Relaxed structures: TiCoSn

In TiCoSn, one Sn atom in 8 was replaced by Zn, Cd or Pb. All runs used one cell of 24 atoms, in which the atoms and the lattice relaxed.

Zn substituting for Sn in TiCoSn (Pnma), 1 in 8, relaxed in r2SCAN:
24
Lattice="-0.0121 4.0797 5.9129 -0.0121 -4.0797 5.9129 8.2561 0 -0.0168" pbc="T T T"
Ti 1.129 1.02 1.49
Ti 5.35 1.02 1.604
Sn 7.307 -1.06 1.662
Co 3.139 1.02 2.909
Co 5.051 -1.021 2.974
Ti 2.863 -0.95 4.267
Zn 1.017 1.02 4.366
Ti 7.114 -0.994 4.518
Ti 7.114 3.034 4.518
Sn 5.05 -3.06 4.637
Sn 5.068 1.02 4.618
Co 7.301 -3.06 5.94
Co 0.929 -1.013 5.883
Co 7.357 1.02 5.871
Co 0.929 3.053 5.883
Sn 3.171 -1.05 7.142
Sn 3.171 3.09 7.142
Ti 1.19 1.02 7.268
Ti 5.248 1.02 7.476
Sn 7.295 -0.98 7.575
Co 3.17 1.02 8.81
Co 5.039 -1.019 8.887
Ti 2.851 -1.09 10.18
Sn 0.945 1.02 10.174

Zn substituting for Sn in TiCoSn (Pnma), 1 in 8, relaxed in PBEsol:
24
Lattice="-0.0192 4.0535 5.8828 -0.0192 -4.0535 5.8828 8.1816 0 -0.0268" pbc="T T T"
Ti 1.127 1.013 1.48
Ti 5.332 1.013 1.624
Sn 7.264 -1.055 1.673
Co 3.119 1.013 2.874
Co 5 -1.017 2.968
Ti 2.803 -0.945 4.21
Zn 0.972 1.013 4.306
Ti 7.024 -0.983 4.496
Ti 7.024 3.009 4.496
Sn 4.973 -3.04 4.649
Sn 4.985 1.013 4.629
Co 0.911 -1.008 5.842
Co 7.28 1.013 5.848
Co 0.911 3.034 5.842
Co 7.231 -3.04 5.908
Sn 3.164 -1.05 7.061
Sn 3.164 3.077 7.061
Ti 1.197 1.013 7.213
Ti 5.216 1.013 7.458
Sn 7.245 -0.972 7.556
Co 3.133 1.013 8.754
Co 4.98 -1.01 8.851
Ti 2.784 -1.081 10.093
Sn 0.896 1.013 10.091

Cd substituting for Sn in TiCoSn (Pnma), 1 in 8, relaxed in r2SCAN:
24
Lattice="-0.0284 4.0906 5.934 -0.0284 -4.0906 5.934 8.3021 0 -0.0395" pbc="T T T"
Ti 5.353 1.023 1.575
Sn 7.365 -1.032 1.701
Co 3.219 1.023 2.862
Co 5.083 -1.027 2.987
Cd 0.904 1.023 4.187
Ti 2.917 -0.981 4.28
Sn 5.054 -3.068 4.64
Ti 7.079 -1.027 4.584
Sn 5.077 1.023 4.628
Ti 7.079 3.072 4.584
Co 0.908 -1.041 5.92
Co 7.338 1.023 5.939
Co 0.908 3.086 5.92
Co 7.319 -3.068 5.956
Sn 3.182 -1.008 7.166
Sn 3.182 3.053 7.166
Ti 1.194 -3.068 7.258
Ti 1.151 1.023 7.295
Ti 5.293 1.023 7.505
Sn 7.337 -1.013 7.635
Co 3.157 1.023 8.841
Co 5.055 -1.018 8.921
Ti 2.888 -1.064 10.214
Sn 0.901 1.023 10.18

Cd substituting for Sn in TiCoSn (Pnma), 1 in 8, relaxed in PBEsol:
24
Lattice="-0.0297 4.0652 5.9024 -0.0297 -4.0652 5.9024 8.2205 0 -0.0416" pbc="T T T"
Ti 5.329 1.016 1.595
Sn 7.326 -1.024 1.725
Co 3.191 1.016 2.831
Co 5.032 -1.021 2.984
Cd 0.851 1.016 4.117
Ti 2.854 -0.972 4.231
Ti 6.985 -1.016 4.575
Sn 4.992 1.016 4.643
Ti 6.985 3.049 4.575
Sn 4.972 -3.049 4.654
Co 7.25 -3.049 5.933
Co 0.898 -1.028 5.872
Co 7.266 1.016 5.92
Co 0.898 3.061 5.872
Sn 3.181 -1.003 7.089
Sn 3.181 3.036 7.089
Ti 1.202 -3.049 7.201
Ti 1.165 1.016 7.233
Ti 5.267 1.016 7.492
Sn 7.296 -1.009 7.628
Co 3.125 1.016 8.783
Co 5.002 -1.011 8.886
Ti 2.825 -1.061 10.133
Sn 0.86 1.016 10.093

Pb substituting for Sn in TiCoSn (Pnma), 1 in 8, relaxed in r2SCAN:
24
Lattice="-0.0039 4.1029 5.9449 -0.0039 -4.1029 5.9449 8.3241 0 -0.0054" pbc="T T T"
Ti 5.325 1.026 1.576
Sn 7.354 -1.022 1.683
Co 3.255 1.026 2.906
Co 5.112 -1.029 3.016
Pb 0.934 1.026 4.203
Ti 3.001 -1.034 4.36
Sn 5.12 -3.077 4.65
Ti 7.132 -1.044 4.574
Ti 7.132 3.096 4.574
Sn 5.129 1.026 4.65
Co 0.941 -1.047 5.922
Co 0.941 3.098 5.922
Co 7.37 -3.077 5.983
Co 7.359 1.026 5.999
Sn 3.195 -1.013 7.238
Sn 3.195 3.064 7.238
Ti 1.193 -3.077 7.279
Ti 1.158 1.026 7.336
Ti 5.336 1.026 7.531
Sn 7.35 -1.03 7.628
Co 3.207 1.026 8.88
Co 5.108 -1.022 8.961
Sn 0.954 1.026 10.199
Ti 2.997 -1.018 10.305

Pb substituting for Sn in TiCoSn (Pnma), 1 in 8, relaxed in PBEsol:
24
Lattice="-0.002 4.0755 5.9202 -0.002 -4.0755 5.9202 8.2491 0 -0.0028" pbc="T T T"
Ti 5.297 1.019 1.585
Sn 7.313 -1.015 1.709
Co 3.226 1.019 2.888
Co 5.066 -1.022 3.014
Pb 0.901 1.019 4.152
Ti 2.956 -1.026 4.33
Ti 7.049 -1.036 4.575
Ti 7.049 3.073 4.575
Sn 5.051 -3.057 4.66
Sn 5.058 1.019 4.663
Co 0.934 -1.037 5.887
Co 0.934 3.075 5.887
Co 7.307 -3.057 5.97
Co 7.297 1.019 5.985
Ti 1.207 -3.057 7.229
Sn 3.192 -1.005 7.181
Sn 3.192 3.043 7.181
Ti 1.17 1.019 7.288
Ti 5.309 1.019 7.517
Sn 7.311 -1.022 7.629
Co 3.181 1.019 8.835
Co 5.064 -1.016 8.934
Sn 0.924 1.019 10.127
Ti 2.954 -1.012 10.25
